Magnetic moments of NaRhVO4 (Pnma)

The starting structure is that of NaRh2O4 (Pnma), with the Rh on one of its sites replaced by V.

VASP relaxed the atoms and the lattice in PBE+U, with PBE PAW potentials (O, Na_pv, V_pv, Rh_pv), a 520 eV cutoff, Gaussian smearing of 0.05 eV, U = 3.25 eV on V d and 3×8×2 k-points along the computed cell's own vectors. r2SCAN was run once at that geometry, with no U, from the same starting spins. The spins are collinear and spin–orbit coupling is left out, so no moment has an orbital part. An atom's moment is the part within a sphere round it, so the atoms' moments needn't add up to the cell's. In a test, such moments on V to Ni lay typically 0.2 to 0.4 μB from measured ordered moments. In a test, a search of spin orders like the one below ended with antiparallel spins for three in four known antiferromagnets, and with parallel ones for seven in eight ferromagnets.

Computing times, on virtual CPUs of a shared Intel Xeon server
Method | k-points | Work | Runs | Total CPU time
PBE+U (VASP) | 3×8×2 | 1 cell of 28 atoms, relaxed | 17 | 22 h
r2SCAN (VASP) | 3×8×2 | 1 cell of 28 atoms, fixed geometry | 1 | 2 h
A total includes any relaxation, mostly from another method's geometry, and further runs for band edges, spin states, other properties or references, whose cells and meshes can differ.

In a metal, r2SCAN tends to overstate moments. The PBE+U formation energy is against the pure elements, each relaxed by the same method but with no U on V. It includes the fitted corrections of Wang et al. (2021) that the Materials Project uses: −0.687 eV for each O and −1.700 eV for each V. In a test on known compounds, such values lay typically 0.05 eV per atom from measured enthalpies, and over 0.18 in one case of ten. It doesn't show whether the crystal is stable against other compounds.

Property | Method and value
Net spin moment of the 28-atom cell | PBE+U gives 0.00 μB, r2SCAN gives 0.00 μB
Formation energy | PBE+U gives −1.924 eV/atom
Volume | PBE+U gives 10.69 Å³ per atom

In PBE+U the state given has antiparallel spins that cancel, and no gap or one of under 0.1 eV. Its spins started with sizes of 3 μB on V. The crystal was first relaxed from a start with parallel spins, and two other patterns of signs were then tried at that geometry. The lower lay 97 meV per atom of V below the first state, so it was relaxed in its turn and is the one given. The first had parallel spins, with a net moment of 4.21 μB for this cell. An order that wasn't tried may lie lower. The relaxation kept the symmetry of the atoms and their starting spins. Any distortions of under 0.02 Å were then averaged out.

The crystal is orthorhombic (Pnma). Its 28-atom cell in POSCAR format:
NaRhVO4
1.0
9.3022 0 0
0 2.9986 0
0 0 10.7312
O Na V Rh
16 4 4 4
Direct
0.8028 0.75 0.3435
0.1972 0.25 0.6565
0.3028 0.75 0.1565
0.6972 0.25 0.8435
0.8858 0.75 0.0239
0.1142 0.25 0.9761
0.3858 0.75 0.4761
0.6142 0.25 0.5239
0.4673 0.75 0.7201
0.5327 0.25 0.2799
0.9673 0.75 0.7799
0.0327 0.25 0.2201
0.5752 0.75 0.0702
0.4248 0.25 0.9298
0.0752 0.75 0.4298
0.9248 0.25 0.5702
0.242 0.75 0.8463
0.758 0.25 0.1537
0.742 0.75 0.6537
0.258 0.25 0.3463
0.5589 0.75 0.883
0.4411 0.25 0.117
0.0589 0.75 0.617
0.9411 0.25 0.383
0.5849 0.75 0.3974
0.4151 0.25 0.6026
0.0849 0.75 0.1026
0.9151 0.25 0.8974

Spin moments in μB, in the same order of atoms:
PBE+U: 0.04 0.04 −0.04 −0.04 0.00 0.00 0.00 0.00 −0.07 −0.07 0.07 0.07 −0.05 −0.05 0.05 0.05 0.00 0.00 0.00 0.00 1.32 1.32 −1.32 −1.32 −0.05 −0.05 0.05 0.05
r2SCAN: 0.06 0.06 −0.06 −0.06 −0.01 −0.01 0.01 0.01 −0.07 −0.07 0.07 0.07 −0.03 −0.03 0.03 0.03 0.00 0.00 0.00 0.00 1.25 1.25 −1.25 −1.25 −0.02 −0.02 0.02 0.02